Computed properties of Au3AsSeS2 (Cm)

This crystal was modelled from Tl3AsSe3 (R3m) by replacing 66.7% of the Se by S in an ordered pattern, then replacing Tl by Au.

Method
We optimised the atoms and lattice with plane-wave r2SCAN+rVV10 in VASP, keeping the symmetry. We then ran the hybrid HSE06 (VASP) on the result. For comparison we relaxed it with rev-vdW-DF2 (Quantum ESPRESSO).

Computing times, on virtual CPUs of a shared Intel Xeon server
Method | k-points | One run
r2SCAN+rVV10 (VASP) | 7×7×7 | not given
rev-vdW-DF2 (Quantum ESPRESSO) | 7×7×7 | 3.1 min on 8 CPUs
r2SCAN (VASP) | 7×7×7 | not given
HSE06 (VASP) | 4×4×4 | not given
One run is the wall time to compute the 7-atom cell from scratch, at fixed geometry with those k-points, plus any analysis of its bands, orbitals and charges, which differs between methods.

An atom moved by 1.4 Å as the cell relaxed, so its bonds may not be those that it was built with. The cell's proportions changed by 54% as it relaxed. A machine-learned potential finds that this structure, once disturbed, distorts and gains at least 75 meV per atom. The formation energy's elemental references include the S8 molecule.

Structure
The crystal is monoclinic (Cm). Its primitive cell in POSCAR format:
Au3AsSeS2
1.0
5.6065 3.0862 1.8031
-5.6065 3.0862 1.8031
0 -5.6855 1.2197
As S Se Au
1 2 1 3
Direct
0.7012 0.7012 0.5422
0.1671 0.8663 0.761
0.8663 0.1671 0.761
0.6926 0.6926 0.9398
0.0112 0.4656 0.2825
0.4656 0.0112 0.2825
0.185 0.185 0.5201

Stability
At 0 K, local-orbital optB88-vdW in the program CP2K finds it unstable, with imaginary vibration at the zone centre (down to 63i cm⁻¹).

Properties
Method | Band gap (eV) | Formation energy (eV/atom) | Volume per atom (Å³)
r2SCAN+rVV10 | 0.46 | −0.026 | 22.45
HSE06 | 1.08 | n/a | n/a
rev-vdW-DF2 | 0.02 | 0.011 | 22.65

In r2SCAN+rVV10 the valence edge is mainly Au d and Se p; the conduction edge is mainly Au s and Au d.